Relaxed structures: Sb4Se3Te3

Films of Sb4Se3Te3 with (010) faces were cut to different thicknesses. Each has the bulk's composition, and bare surfaces. Indices refer to the conventional cell of the ordered crystal (C2/m). On the hexagonal axes of the simpler crystal in which Se and Te aren't told apart, (010) is of the type {11-20}. The in-plane lattice was held at the bulk's, and all atoms relaxed.

Sb4Se3Te3 (C2/m), relaxed in PBEsol (VASP):
{"group": "C2/m", "cell": {"a": 19.552, "b": 4.144, "c": 7.185, "beta": 96.55}, "sites": [["Sb", "4i", 0.0954, 0.5, 0.1825], ["Sb", "4i", 0.1004, 0, 0.7092], ["Se", "2a", 0, 0, 0], ["Se", "4i", 0.179, 0.5, 0.8926], ["Te", "2d", 0, 0.5, 0.5], ["Te", "4i", 0.1846, 0, 0.3851]]}

The (010) surface of Sb4Se3Te3 (C2/m), 4.1 Å film, relaxed in PBEsol (VASP):
20
Lattice="7.1848 0.0066 0 -2.2509 19.4209 0 0 0 15.0743" pbc="T T F"
Sb 0.67 1.778 5.54
Sb 4.264 17.649 5.54
Te 3.592 0.003 5.575
Se 5.688 3.34 5.692
Se -0.754 16.088 5.692
Se 0 0 7.335
Te 2.004 3.491 7.284
Te 2.93 15.936 7.284
Sb 4.423 1.971 7.428
Sb 0.511 17.457 7.428
Sb 1.637 7.747 7.647
Sb 3.297 11.681 7.647
Se -1.125 9.71 7.74
Te 4.056 6.226 7.79
Te 0.878 13.202 7.79
Se 0.372 6.377 9.382
Se 4.562 13.05 9.382
Sb 5.39 7.939 9.535
Te 2.467 9.714 9.499
Sb -0.456 11.489 9.535

The (010) surface of Sb4Se3Te3 (C2/m), 6.2 Å film, relaxed in PBEsol (VASP):
30
Lattice="7.1848 0.0066 0 -2.2509 19.4209 0 0 0 17.1486" pbc="T T F"
Te 3.592 0.003 6.353
Te 3.836 6.303 6.412
Te 1.098 13.124 6.412
Sb 1.378 7.829 6.487
Sb 3.555 11.599 6.487
Se 6.49 3.2 6.623
Se -1.125 9.71 6.626
Se -1.556 16.227 6.623
Sb 1.586 2.076 7.111
Sb 3.348 17.352 7.111
Se 0 0 8.574
Sb 5.102 1.988 8.574
Te 3.112 4.33 8.574
Se 0.376 6.516 8.574
Sb 5.118 8.043 8.574
Te 2.467 9.714 8.574
Sb -0.184 11.385 8.574
Se 4.558 12.912 8.574
Te 1.822 15.097 8.574
Sb -0.168 17.439 8.574
Sb 1.586 2.076 10.038
Sb 3.348 17.352 10.038
Se 6.49 3.2 10.526
Se -1.125 9.71 10.523
Se -1.556 16.227 10.526
Te 3.836 6.303 10.736
Sb 1.378 7.829 10.661
Sb 3.555 11.599 10.661
Te 1.098 13.124 10.736
Te 3.592 0.003 10.796

The (010) surface of Sb4Se3Te3 (C2/m), 8.3 Å film, relaxed in PBEsol (VASP):
40
Lattice="7.1848 0.0066 0 -2.2509 19.4209 0 0 0 19.2229" pbc="T T F"
Sb 1.508 7.86 5.501
Se -1.125 9.71 5.543
Sb 3.426 11.568 5.501
Te 3.828 6.182 5.577
Te 1.105 13.246 5.577
Se 0.254 6.299 7.101
Se 4.68 13.128 7.101
Sb 5.217 7.859 7.3
Sb -0.283 11.568 7.3
Sb 0.727 1.784 7.499
Te 2.467 9.714 7.477
Sb 4.207 17.643 7.499
Te 3.592 0.003 7.583
Se 5.779 3.39 7.551
Se -0.845 16.038 7.551
Te 2.079 3.521 9.228
Te 2.855 15.907 9.228
Se 0 0 9.338
Sb 4.552 2.02 9.377
Sb 0.382 17.407 9.377
Sb 1.507 7.697 9.846
Sb 3.427 11.731 9.846
Se -1.125 9.71 9.885
Te 3.981 6.196 9.995
Te 0.953 13.231 9.995
Te 2.467 9.714 11.64
Te 3.592 0.003 11.745
Se 0.28 6.327 11.672
Sb 5.332 7.933 11.724
Sb -0.398 11.495 11.724
Se 4.654 13.1 11.672
Sb 0.842 1.858 11.923
Sb 4.092 17.57 11.923
Se 5.805 3.418 12.122
Se -0.871 16.01 12.122
Te 2.231 3.535 13.646
Te 2.703 15.892 13.646
Se 0 0 13.68
Sb 4.552 1.857 13.722
Sb 0.382 17.57 13.722
